Relaxed structures: CaF2

Biaxial strain was applied to CaF2 in the (001) plane. Positive strain is tensile. The atoms and the rest of the lattice relaxed, so that the only stress is the imposed one.

CaF2 (Fm-3m), -2.4% biaxial strain in the (001) plane, relaxed in PBEsol (Quantum ESPRESSO):
{"group": "I4/mmm", "cell": {"a": 3.739, "c": 5.497}, "sites": [["Ca", "2a", 0, 0, 0], ["F", "4d", 0, 0.5, 0.25]]}

CaF2 (Fm-3m), -1.2% biaxial strain in the (001) plane, relaxed in PBEsol (Quantum ESPRESSO):
{"group": "I4/mmm", "cell": {"a": 3.785, "c": 5.456}, "sites": [["Ca", "2a", 0, 0, 0], ["F", "4d", 0, 0.5, 0.25]]}

CaF2 (Fm-3m), +1.2% biaxial strain in the (001) plane, relaxed in PBEsol (Quantum ESPRESSO):
{"group": "I4/mmm", "cell": {"a": 3.877, "c": 5.383}, "sites": [["Ca", "2a", 0, 0, 0], ["F", "4d", 0, 0.5, 0.25]]}

CaF2 (Fm-3m), +2.4% biaxial strain in the (001) plane, relaxed in PBEsol (Quantum ESPRESSO):
{"group": "I4/mmm", "cell": {"a": 3.923, "c": 5.35}, "sites": [["Ca", "2a", 0, 0, 0], ["F", "4d", 0, 0.5, 0.25]]}

CaF2 (Fm-3m), +2.4% biaxial strain in the (001) plane, other dimensions held, relaxed in PBEsol (Quantum ESPRESSO):
{"group": "I4/mmm", "cell": {"a": 3.923, "c": 5.418}, "sites": [["Ca", "2a", 0, 0, 0], ["F", "4d", 0, 0.5, 0.25]]}
